Relaxed structures: Hf2Ti3N5

The amount of C in Hf2Ti3N5 was varied, by putting it in place of one N atom (next to 3 Hf and 3 Ti) in cells of 30 and 10 atoms. In each cell the atoms and the lattice relaxed.

C substituting for N (next to 3 Hf and 3 Ti) in Hf2Ti3N5 (R-3m), 6.67% C, relaxed in PBE (VASP):
30
Lattice="0 5.3748 0.0022 -4.6572 -2.6874 -0.0011 0 -1.7864 12.603" pbc="T T T"
Ti -3.106 0.001 0.017
Ti -1.551 2.688 0.018
N -3.109 -1.794 1.192
N -1.548 0.893 1.193
N 0 3.59 1.192
Ti -1.505 -0.87 2.405
Ti 0 1.743 2.401
Ti -3.152 1.817 2.406
N -3.105 0.003 3.637
C 0 0.002 3.62
N -1.552 2.69 3.638
Hf -3.118 -1.795 4.94
Hf -1.539 0.893 4.941
Hf 0 3.599 4.95
N -1.551 -0.891 6.316
N -3.107 1.797 6.318
N 0 1.79 6.319
Hf -3.103 0.001 7.659
Hf 0 0.006 7.68
Hf -1.554 2.689 7.66
N -3.101 -1.787 8.971
N -1.556 0.901 8.972
N 0 3.583 8.973
Ti -1.57 -0.885 10.204
Ti -3.088 1.802 10.205
Ti 0 1.781 10.203
N -3.099 0.002 11.399
N 0 0.009 11.396
N -1.558 2.689 11.4
Ti 0 3.586 12.543

C substituting for N (next to 3 Hf and 3 Ti) in Hf2Ti3N5 (R-3m), 20% C, relaxed in PBE (VASP):
10
Lattice="1.5587 -2.6997 0 1.5587 2.6997 0 -1.5587 0.8999 12.6113" pbc="T T T"
N 1.559 0.9 1.16
Ti 1.559 -0.9 2.413
C 0 0 3.621
Hf 1.559 0.9 4.942
N 0 1.8 6.356
Hf 0 0 7.69
N 1.559 0.9 8.977
Ti 0 1.8 10.215
N 0 0 11.4
Ti 1.559 0.9 12.589
